Relaxed structures: FeNi2

In FeNi2, every Ni atom was replaced by Co or Pt. Each began in the structure of FeNi2, and the atoms and the lattice relaxed within its symmetry.

FeCo2 (I4/mmm), spin-polarized, relaxed in PBEsol (VASP):
{"group": "I4/mmm", "cell": {"a": 2.453, "c": 10.628}, "sites": [["Co", "4e", 0, 0, 0.1717], ["Fe", "2b", 0, 0, 0.5]]}

FePt2 (I4/mmm), held on the lattice of FeNi2, spin-polarized, relaxed in PBEsol (VASP):
{"group": "I4/mmm", "cell": {"a": 2.471, "c": 10.437}, "sites": [["Fe", "2b", 0, 0, 0.5], ["Pt", "4e", 0, 0, 0.1566]]}
